Relaxed structures: Ge2SSe3

Biaxial strain was applied to Ge2SSe3 in the (001) plane. Positive strain is tensile. Indices refer to the conventional cell of the ordered crystal (Cm). The atoms and the rest of the lattice relaxed, so that the only stress is the imposed one.

Ge2SSe3 (Cm), relaxed in PBEsol+D3(BJ) (GPAW):
{"group": "Cm", "cell": {"a": 10.292, "b": 5.972, "c": 5.911, "beta": 124.66}, "sites": [["Ge", "4b", 0.5, 0.2519, 0.9978], ["S", "2a", 0.1338, 0, 0.9174], ["Se", "2a", 0.1419, 0.5, 0.3738], ["Se", "2a", 0.3585, 0.5, 0.0961], ["Se", "2a", 0.3619, 0, 0.6219]]}

Ge2SSe3 (Cm), -1.2% biaxial strain in the (001) plane, relaxed in r2SCAN+D3(BJ) (our DFT code):
{"group": "Cm", "cell": {"a": 10.891, "b": 5.988, "c": 6.177, "beta": 123.65}, "sites": [["Ge", "4b", 0.4999, 0.2521, 0.0011], ["S", "2a", 0.3729, 0.5, 0.0729], ["Se", "2a", 0.1276, 0.5, 0.3522], ["Se", "2a", 0.1367, 0, 0.9166], ["Se", "2a", 0.3669, 0, 0.6513]]}

Ge2SSe3 (Cm), -1.2% biaxial strain in the (001) plane, relaxed in rVV10 (our DFT code):
{"group": "Cm", "cell": {"a": 10.882, "b": 6.091, "c": 6.052, "beta": 123.02}, "sites": [["Ge", "4b", 0.5, 0.252, 0.9983], ["S", "2a", 0.1284, 0, 0.9188], ["Se", "2a", 0.1364, 0.5, 0.3621], ["Se", "2a", 0.3622, 0.5, 0.0943], ["Se", "2a", 0.3692, 0, 0.6331]]}

Ge2SSe3 (Cm), -1.2% biaxial strain in the (001) plane, relaxed in PBEsol+D3(BJ) (GPAW):
{"group": "Cm", "cell": {"a": 10.167, "b": 5.9, "c": 5.919, "beta": 124.56}, "sites": [["Ge", "4b", 0.5, 0.2515, 0.9975], ["S", "2a", 0.1378, 0, 0.9205], ["Se", "2a", 0.1421, 0.5, 0.3757], ["Se", "2a", 0.355, 0.5, 0.0936], ["Se", "2a", 0.3613, 0, 0.62]]}

Ge2SSe3 (Cm), -1.2% biaxial strain in the (001) plane, relaxed in HSE06+D3(BJ) (our DFT code):
{"group": "Cm", "cell": {"a": 10.716, "b": 5.938, "c": 5.889, "beta": 122.7}, "sites": [["Ge", "4b", 0.0002, 0.2479, 0.9986], ["S", "2a", 0.1262, 0, 0.9146], ["Se", "2a", 0.1346, 0.5, 0.36], ["Se", "2a", 0.3649, 0.5, 0.0968], ["Se", "2a", 0.37, 0, 0.6362]]}

Ge2SSe3 (Cm), -2.4% biaxial strain in the (001) plane, relaxed in r2SCAN+D3(BJ) (our DFT code):
{"group": "Cm", "cell": {"a": 10.751, "b": 5.916, "c": 6.197, "beta": 123.54}, "sites": [["Ge", "4b", 0.0001, 0.2483, 0.9988], ["S", "2a", 0.131, 0, 0.9306], ["Se", "2a", 0.133, 0.5, 0.3498], ["Se", "2a", 0.3596, 0.5, 0.0801], ["Se", "2a", 0.3724, 0, 0.6468]]}

Ge2SSe3 (Cm), -2.4% biaxial strain in the (001) plane, relaxed in rVV10 (our DFT code):
{"group": "Cm", "cell": {"a": 10.742, "b": 6.017, "c": 6.092, "beta": 123.06}, "sites": [["Ge", "4b", 0.0001, 0.2483, 0.002], ["S", "2a", 0.3677, 0.5, 0.0774], ["Se", "2a", 0.1311, 0.5, 0.3676], ["Se", "2a", 0.1413, 0, 0.909], ["Se", "2a", 0.3637, 0, 0.6372]]}

Ge2SSe3 (Cm), -2.4% biaxial strain in the (001) plane, relaxed in PBEsol+D3(BJ) (GPAW):
{"group": "Cm", "cell": {"a": 10.038, "b": 5.829, "c": 5.93, "beta": 124.47}, "sites": [["Ge", "4b", 0.0001, 0.249, 0.0028], ["S", "2a", 0.3579, 0.5, 0.076], ["Se", "2a", 0.1395, 0.5, 0.382], ["Se", "2a", 0.1485, 0, 0.9089], ["Se", "2a", 0.3578, 0, 0.6227]]}

Ge2SSe3 (Cm), -2.4% biaxial strain in the (001) plane, relaxed in HSE06+D3(BJ) (our DFT code):
{"group": "Cm", "cell": {"a": 10.577, "b": 5.866, "c": 5.913, "beta": 122.74}, "sites": [["Ge", "4b", 0.4998, 0.2517, 0.0016], ["S", "2a", 0.37, 0.5, 0.0821], ["Se", "2a", 0.1305, 0.5, 0.3654], ["Se", "2a", 0.1386, 0, 0.9062], ["Se", "2a", 0.3653, 0, 0.6384]]}

Ge2SSe3 (Cm), -3.6% biaxial strain in the (001) plane, relaxed in r2SCAN+D3(BJ) (our DFT code):
{"group": "Cm", "cell": {"a": 10.625, "b": 5.843, "c": 6.211, "beta": 123.4}, "sites": [["Ge", "4b", 0.0001, 0.2487, 0.9987], ["S", "2a", 0.1347, 0, 0.9335], ["Se", "2a", 0.1328, 0.5, 0.3511], ["Se", "2a", 0.3561, 0.5, 0.0773], ["Se", "2a", 0.3722, 0, 0.6456]]}

Ge2SSe3 (Cm), -3.6% biaxial strain in the (001) plane, relaxed in rVV10 (our DFT code):
{"group": "Cm", "cell": {"a": 10.616, "b": 5.943, "c": 6.119, "beta": 122.97}, "sites": [["Ge", "4b", 0.4999, 0.2513, 0.9978], ["S", "2a", 0.136, 0, 0.9257], ["Se", "2a", 0.1362, 0.5, 0.3635], ["Se", "2a", 0.3554, 0.5, 0.0884], ["Se", "2a", 0.3686, 0, 0.6316]]}

Ge2SSe3 (Cm), -3.6% biaxial strain in the (001) plane, relaxed in PBEsol+D3(BJ) (GPAW):
{"group": "Cm", "cell": {"a": 9.92, "b": 5.757, "c": 5.935, "beta": 124.34}, "sites": [["Ge", "4b", 0.0001, 0.2494, 0.0032], ["S", "2a", 0.3539, 0.5, 0.073], ["Se", "2a", 0.1404, 0.5, 0.3842], ["Se", "2a", 0.1517, 0, 0.9106], ["Se", "2a", 0.3577, 0, 0.621]]}

Ge2SSe3 (Cm), -3.6% biaxial strain in the (001) plane, relaxed in HSE06+D3(BJ) (our DFT code):
{"group": "Cm", "cell": {"a": 10.452, "b": 5.794, "c": 5.929, "beta": 122.67}, "sites": [["Ge", "4b", 0.4998, 0.2514, 0.0018], ["S", "2a", 0.3665, 0.5, 0.0796], ["Se", "2a", 0.131, 0.5, 0.3669], ["Se", "2a", 0.1417, 0, 0.9083], ["Se", "2a", 0.3651, 0, 0.6369]]}

Ge2SSe3 (Cm), -3.6% biaxial strain in the (001) plane, other dimensions held, relaxed in r2SCAN+D3(BJ) (our DFT code):
{"group": "Cm", "cell": {"a": 10.626, "b": 5.843, "c": 6.101, "beta": 122.84}, "sites": [["Ge", "4b", 0.0001, 0.2486, 0.9986], ["S", "2a", 0.1333, 0, 0.9279], ["Se", "2a", 0.1328, 0.5, 0.3543], ["Se", "2a", 0.3578, 0.5, 0.0834], ["Se", "2a", 0.3719, 0, 0.6421]]}

Ge2SSe3 (Cm), -3.6% biaxial strain in the (001) plane, other dimensions held, relaxed in rVV10 (our DFT code):
{"group": "Cm", "cell": {"a": 10.618, "b": 5.943, "c": 5.956, "beta": 122.07}, "sites": [["Ge", "4b", 0.5, 0.2514, 0.0022], ["S", "2a", 0.3656, 0.5, 0.082], ["Se", "2a", 0.1318, 0.5, 0.3734], ["Se", "2a", 0.1429, 0, 0.9038], ["Se", "2a", 0.3637, 0, 0.6316]]}

Ge2SSe3 (Cm), -3.6% biaxial strain in the (001) plane, other dimensions held, relaxed in PBEsol+D3(BJ) (GPAW):
{"group": "Cm", "cell": {"a": 9.918, "b": 5.757, "c": 5.85, "beta": 123.79}, "sites": [["Ge", "4b", 0.5, 0.2506, 0.9968], ["S", "2a", 0.1451, 0, 0.9225], ["Se", "2a", 0.1421, 0.5, 0.3817], ["Se", "2a", 0.3493, 0.5, 0.0938], ["Se", "2a", 0.3597, 0, 0.6133]]}

Ge2SSe3 (Cm), -3.6% biaxial strain in the (001) plane, other dimensions held, relaxed in HSE06+D3(BJ) (our DFT code):
{"group": "Cm", "cell": {"a": 10.457, "b": 5.794, "c": 5.804, "beta": 121.7}, "sites": [["Ge", "4b", 0.4997, 0.2514, 0.0018], ["S", "2a", 0.3673, 0.5, 0.0847], ["Se", "2a", 0.1307, 0.5, 0.3696], ["Se", "2a", 0.1408, 0, 0.903], ["Se", "2a", 0.3658, 0, 0.6342]]}
